Relaxed structures: In4Te2SeS

The amount of Bi in strained In4Te2SeS was varied, by putting it in place of one Te atom (site 2 of 2) in cells of 32 and 16 atoms. In each cell the atoms and the lattice normal to the strained plane relaxed.

In4Te2SeS (P3m1), under -3% of biaxial strain in the (0001) plane, relaxed in PBE+D3(BJ):
{"group": "P3m1", "cell": {"a": 4.024, "c": 17.298}, "sites": [["In", "1b", "1/3", "2/3", 0.6681], ["In", "1b", "1/3", "2/3", 0.8281], ["In", "1c", "2/3", "1/3", 0.1736], ["In", "1c", "2/3", "1/3", 0.3355], ["S", "1b", "1/3", "2/3", 0.3992], ["Se", "1b", "1/3", "2/3", 0.0988], ["Te", "1c", "2/3", "1/3", 0.5782], ["Te", "1c", "2/3", "1/3", 0.9184]]}

Bi substituting for Te (site 2 of 2) in In4Te2SeS (P3m1), under -3% of biaxial strain in the (0001) plane, 12.5% Bi, spin-polarized, relaxed in PBE+D3(BJ):
{"group": "P3m1", "cell": {"a": 8.049, "c": 17.419}, "sites": [["Bi", "1a", 0, 0, 0.5591], ["In", "1a", 0, 0, 0.1713], ["In", "1a", 0, 0, 0.3318], ["In", "1b", "1/3", "2/3", 0.6694], ["In", "1b", "1/3", "2/3", 0.8288], ["In", "3d", 0.0008, 0.5004, 0.1735], ["In", "3d", 0.0014, 0.5007, 0.3345], ["In", "3d", 0.3122, 0.1561, 0.6713], ["In", "3d", 0.332, 0.166, 0.8303], ["S", "1b", "1/3", "2/3", 0.3989], ["S", "3d", 0.3322, 0.1661, 0.3971], ["Se", "1b", "1/3", "2/3", 0.0987], ["Se", "3d", 0.3349, 0.1675, 0.0989], ["Te", "1a", 0, 0, 0.9213], ["Te", "3d", 0.001, 0.5005, 0.9191], ["Te", "3d", 0.5025, 0.0049, 0.5822]]}

Bi substituting for Te (site 2 of 2) in In4Te2SeS (P3m1), under -3% of biaxial strain in the (0001) plane, 25% Bi, relaxed in PBE+D3(BJ):
16
Lattice="-2.0121 3.4851 0 -2.0121 -3.4851 0 0 0 34.946" pbc="T T T"
Se -2.012 -1.162 1.64
In -2.012 1.162 2.929
In -2.012 1.162 5.73
S -2.012 -1.162 6.846
Bi -2.012 1.162 9.922
In -2.012 -1.162 11.833
In -2.012 -1.162 14.612
Te -2.012 1.162 16.179
Se -2.012 -1.162 19.296
In -2.012 1.162 20.589
In -2.012 1.162 23.389
S -2.012 -1.162 24.495
Te -2.012 1.162 27.587
In -2.012 -1.162 29.14
In -2.012 -1.162 31.909
Te -2.012 1.162 33.473
